Computed properties of Ga5AlN4P2 (R3)

The starting structure is that of GaN (P6_3mc), with 1/6 of the Ga replaced by Al and 1/3 of the N replaced by P in one ordered arrangement.

We optimised the atoms and lattice with plane-wave r2SCAN in VASP, keeping the symmetry. We then ran the hybrid HSE06 (VASP) on the result. For comparison we relaxed it with PBEsol (VASP).

Computing times, on virtual CPUs of a shared Intel Xeon server
Method | k-points | One run
r2SCAN (VASP) | 7×7×7 | 3.2 min on 8 CPUs
PBEsol (VASP) | 7×7×7 | 2.7 min on 4 CPUs
revTPSS (VASP) | 7×7×7 | 8.2 min on 4 CPUs
rMS-RPBEl (VASP) | 7×7×7 | 3.1 min on 12 CPUs
HSE06 (VASP) | 6×6×6 | 46 min on 16 CPUs
r2SCANh (VASP) | 3×3×3 | 9.7 min on 16 CPUs
RPA@r2SCAN (VASP) | n/a | 2.2 h on 16 CPUs
One run is the wall time to compute the 12-atom cell from scratch, at fixed geometry with those k-points, plus any analysis of its bands, orbitals and charges, which differs between methods. HSE06 (VASP) takes its exact exchange from every second k-point along each axis. Semilocal runs correct the energies, forces and stresses of r2SCANh (VASP) for a coarse k-mesh, and a single run's time leaves them out. The RPA's time for a cell covers about twenty starts of its program, on the primitive cell and several k-meshes, which count as one run.

The formation energy's elemental references include orthorhombic P.

The crystal is trigonal (R3). Its primitive cell in extended XYZ format, in Å:
12
Lattice="2.9381 1.6963 5.5843 -2.9381 1.6963 5.5843 0 -3.3926 5.5843" pbc="T T T"
N 0.994 -1.702 9.062
N 0.976 1.712 9.062
N 0 0 0.677
N -1.971 -0.01 9.062
Al 0 0 8.738
P 0 0 6.415
P 0 0 11.776
Ga 0.817 -1.839 5.449
Ga 0 0 14.055
Ga 1.184 1.627 5.449
Ga 0 0 2.759
Ga -2.001 0.212 5.449

Al has 3 N at 2.00 and 1 P at 2.32 Å.

Property | r2SCAN | HSE06 | PBEsol
Band gap (eV) | 0.81 | 1.39 | 0.44
Formation energy (eV/atom) | −0.511 | n/a | −0.444
Volume per atom (Å³) | 13.92 | n/a | 13.81
Harmonic-mean electron mass (m_e) | 0.166 | n/a | 0.137
Harmonic-mean hole mass (m_e) | 0.49 | n/a | 0.49

In r2SCAN the gap is nearly direct; the valence edge is mainly P p and N p; the conduction edge is mainly Ga s and N s.

At 0 K, the machine-learned potential PET-OMAD-S finds no imaginary vibration at the zone centre. The RPA's numerical error is about 5 meV per atom in a crystal with a clear gap and 15 in one without, or at times three times that, so it doesn't resolve smaller differences. In RPA@r2SCAN (VASP), at the r2SCAN geometry, this crystal's formation energy from the elements is −0.489 eV/atom.